Relaxed structures: CdMnTe2

Shear strain was applied to CdMnTe2 between [010] and [100]. The strain is the decrease of the right angle between them, in hundredths of a radian. Indices refer to the conventional cell of the ordered crystal (Pmmm). On the cubic axes of the simpler crystal in which Mn and Cd aren't told apart, [010] is of the type <110> and [100] is of the type <110>. Only the atoms relaxed in the strained cells.

CdMnTe2 (Pmmm), spin-polarized, unstable to distortion according to a learned potential, relaxed in PBEsol (GPAW):
{"group": "Pmmm", "cell": {"a": 4.11, "b": 4.133, "c": 5.872}, "sites": [["Cd", "1h", 0.5, 0.5, 0.5], ["Mn", "1a", 0, 0, 0], ["Te", "1c", 0, 0, 0.5], ["Te", "1f", 0.5, 0.5, 0]]}

CdMnTe2 (Pmmm), +1.2% shear strain between [010] and [100], spin-polarized, relaxed in PBEsol (GPAW):
{"group": "P2/m", "cell": {"a": 4.11, "b": 5.872, "c": 4.133, "beta": 90.69}, "sites": [["Cd", "1h", 0.5, 0.5, 0.5], ["Mn", "1a", 0, 0, 0], ["Te", "1b", 0, 0.5, 0], ["Te", "1g", 0.5, 0, 0.5]]}

CdMnTe2 (Pmmm), +2.4% shear strain between [010] and [100], spin-polarized, relaxed in PBEsol (GPAW):
{"group": "P2/m", "cell": {"a": 4.11, "b": 5.872, "c": 4.133, "beta": 91.38}, "sites": [["Cd", "1h", 0.5, 0.5, 0.5], ["Mn", "1a", 0, 0, 0], ["Te", "1b", 0, 0.5, 0], ["Te", "1g", 0.5, 0, 0.5]]}

CdMnTe2 (Pmmm), +3.6% shear strain between [010] and [100], spin-polarized, relaxed in PBEsol (GPAW):
{"group": "P2/m", "cell": {"a": 4.111, "b": 5.872, "c": 4.134, "beta": 92.06}, "sites": [["Cd", "1h", 0.5, 0.5, 0.5], ["Mn", "1a", 0, 0, 0], ["Te", "1b", 0, 0.5, 0], ["Te", "1g", 0.5, 0, 0.5]]}
